KTbCo2F8 (I422)

The starting structure is that of NaSmCu2F8 (I422), with Sm replaced by Tb, Cu replaced by Co, and Na replaced by K.

Method
VASP relaxed the atoms and the lattice in PBE+U, with PBE PAW potentials (F, K_sv, Co, Tb_3), a 520 eV cutoff, Gaussian smearing of 0.05 eV, U = 3.32 eV on Co d and 5×5×5 k-points along the computed cell's own vectors. r2SCAN was run once at that geometry, with no U, from the same starting spins. The spins are collinear and spin–orbit coupling is left out, so no moment has an orbital part. An atom's moment is the part within a sphere round it, so the atoms' moments needn't add up to the cell's. In a test, such moments on V to Ni lay typically 0.2 to 0.4 μB from measured ordered moments. In a test, a search of spin orders like the one below ended with antiparallel spins for three in four known antiferromagnets, and with parallel ones for seven in eight ferromagnets.

Computing times, on virtual CPUs of a shared Intel Xeon server
Method | k-points | Work | Runs | Total CPU time
PBE+U (VASP) | 5×5×5 | 1 cell of 12 atoms, relaxed | 6 | 1.8 h
r2SCAN (VASP) | 5×5×5 | 1 cell of 12 atoms, fixed geometry | 1 | 45 min
A total includes any relaxation, mostly from another method's geometry, and further runs for band edges, spin states, other properties or references, whose cells and meshes can differ.

A machine-learned potential finds that the relaxed structure, once disturbed, distorts and gains about 65 meV per atom or more. The 4f electrons of Tb are frozen in the core, as in Tb³⁺, so no computed moment includes theirs. By Hund's rules the free ion has 9 μB, from spin and orbit together, and a crystal's field can lower that. The PBE+U formation energy is against the pure elements, each relaxed by the same method but with no U on Co. It includes the fitted corrections of Wang et al. (2021) that the Materials Project uses: −0.462 eV for each F and −1.638 eV for each Co. In a test on known compounds, such values lay typically 0.05 eV per atom from measured enthalpies, and over 0.18 in one case of ten. It doesn't show whether the crystal is stable against other compounds.

Structure
The crystal is tetragonal, I422 (No. 97), with a = 5.787 Å, c = 10.529 Å. These and the sites are of the conventional cell, and the computed one has 12 atoms.

Element | Site | Position | Spin moment in PBE+U, without the 4f electrons of Tb (μB) | Spin moment in r2SCAN, without the 4f electrons of Tb (μB)
F | 16k | 0.1439, 0.2975, 0.1229 | 0.04 | 0.04
K | 2b | 0, 0, 1/2 | 0.00 | 0.00
Co | 4d | 0, 1/2, 1/4 | 2.78 | 2.77
Tb | 2a | 0, 0, 0 | 0.02 | 0.02

Results
Property | Method and value
Net spin moment of the 12-atom cell, without the 4f electrons of Tb | PBE+U gives 6.00 μB, r2SCAN gives 6.00 μB
Formation energy | PBE+U gives −3.137 eV/atom
Volume | PBE+U gives 14.69 Å³ per atom

In PBE+U the state given has parallel spins, and a gap at the computed k-points. Its spins started with sizes of 4 μB on Co. The crystal was first relaxed from a start with parallel spins, and two other patterns of signs were then tried at that geometry. The first state is the one given. The nearest other had antiparallel spins that cancel, and lay within 1 meV per atom of Co of it, above or below. So small a difference leaves the true order open. The relaxation kept the symmetry of the atoms and their starting spins. Any distortions of under 0.02 Å were then averaged out.